Relaxed structures: LaNi2In

In LaNi2In, one La atom in 8 was replaced by Sr, Y or Ba. All runs used one cell of 32 atoms, in which the atoms and the lattice relaxed.

Sr substituting for La in LaNi2In (P63/mmc), 1 in 8, relaxed in r2SCAN:
{"group": "P-6m2", "cell": {"a": 8.882, "c": 9.497}, "sites": [["In", "2h", "1/3", "2/3", 0.2472], ["In", "6n", 0.332, 0.166, 0.2508], ["La", "1f", "2/3", "1/3", 0.5], ["La", "3j", 0.501, 0.002, 0], ["La", "3k", 0.166, 0.332, 0.5], ["Ni", "2g", 0, 0, 0.31], ["Ni", "2i", "2/3", "1/3", 0.2027], ["Ni", "6n", 0.1674, 0.3348, 0.2154], ["Ni", "6n", 0.5004, 0.0007, 0.2912], ["Sr", "1a", 0, 0, 0]]}

Sr substituting for La in LaNi2In (P63/mmc), 1 in 8, relaxed in PBEsol:
{"group": "P-6m2", "cell": {"a": 8.823, "c": 9.273}, "sites": [["In", "2h", "1/3", "2/3", 0.2479], ["In", "6n", 0.3316, 0.1658, 0.251], ["La", "1f", "2/3", "1/3", 0.5], ["La", "3j", 0.5007, 0.0013, 0], ["La", "3k", 0.1667, 0.3335, 0.5], ["Ni", "2g", 0, 0, 0.3185], ["Ni", "2i", "2/3", "1/3", 0.1975], ["Ni", "6n", 0.1676, 0.3351, 0.2099], ["Ni", "6n", 0.5005, 0.0009, 0.2964], ["Sr", "1a", 0, 0, 0]]}

Y substituting for La in LaNi2In (P63/mmc), 1 in 8, relaxed in r2SCAN:
{"group": "P-6m2", "cell": {"a": 8.871, "c": 9.287}, "sites": [["In", "2h", "1/3", "2/3", 0.2521], ["In", "6n", 0.3312, 0.1656, 0.245], ["La", "1f", "2/3", "1/3", 0.5], ["La", "3j", 0.0019, 0.501, 0], ["La", "3k", 0.166, 0.332, 0.5], ["Ni", "2g", 0, 0, 0.2965], ["Ni", "2i", "2/3", "1/3", 0.2052], ["Ni", "6n", 0.1659, 0.3319, 0.196], ["Ni", "6n", 0.5004, 0.0007, 0.2964], ["Y", "1a", 0, 0, 0]]}

Y substituting for La in LaNi2In (P63/mmc), 1 in 8, relaxed in PBEsol:
{"group": "P-6m2", "cell": {"a": 8.813, "c": 9.048}, "sites": [["In", "2h", "1/3", "2/3", 0.2514], ["In", "6n", 0.3311, 0.1656, 0.2452], ["La", "1f", "2/3", "1/3", 0.5], ["La", "3j", 0.0014, 0.5007, 0], ["La", "3k", 0.166, 0.3321, 0.5], ["Ni", "2g", 0, 0, 0.3042], ["Ni", "2i", "2/3", "1/3", 0.1979], ["Ni", "6n", 0.1659, 0.3318, 0.1886], ["Ni", "6n", 0.5003, 0.0006, 0.3035], ["Y", "1a", 0, 0, 0]]}

Ba substituting for La in LaNi2In (P63/mmc), 1 in 8, relaxed in r2SCAN:
{"group": "P-6m2", "cell": {"a": 8.896, "c": 9.586}, "sites": [["Ba", "1a", 0, 0, 0], ["In", "2h", "1/3", "2/3", 0.2424], ["In", "6n", 0.3335, 0.1667, 0.2565], ["La", "1f", "2/3", "1/3", 0.5], ["La", "3j", 0.5024, 0.0048, 0], ["La", "3k", 0.167, 0.3339, 0.5], ["Ni", "2g", 0, 0, 0.3131], ["Ni", "2i", "2/3", "1/3", 0.2017], ["Ni", "6n", 0, 0.5, 0.2894], ["Ni", "6n", 0.1675, 0.335, 0.2205]]}

Ba substituting for La in LaNi2In (P63/mmc), 1 in 8, relaxed in PBEsol:
{"group": "P-6m2", "cell": {"a": 8.834, "c": 9.358}, "sites": [["Ba", "1a", 0, 0, 0], ["In", "2h", "1/3", "2/3", 0.2428], ["In", "6n", 0.3327, 0.1664, 0.2566], ["La", "1f", "2/3", "1/3", 0.5], ["La", "3j", 0.5022, 0.0043, 0], ["La", "3k", 0.1681, 0.3363, 0.5], ["Ni", "2g", 0, 0, 0.3221], ["Ni", "2i", "2/3", "1/3", 0.198], ["Ni", "6n", 0.1676, 0.3352, 0.2146], ["Ni", "6n", 0.5001, 0.0002, 0.2944]]}
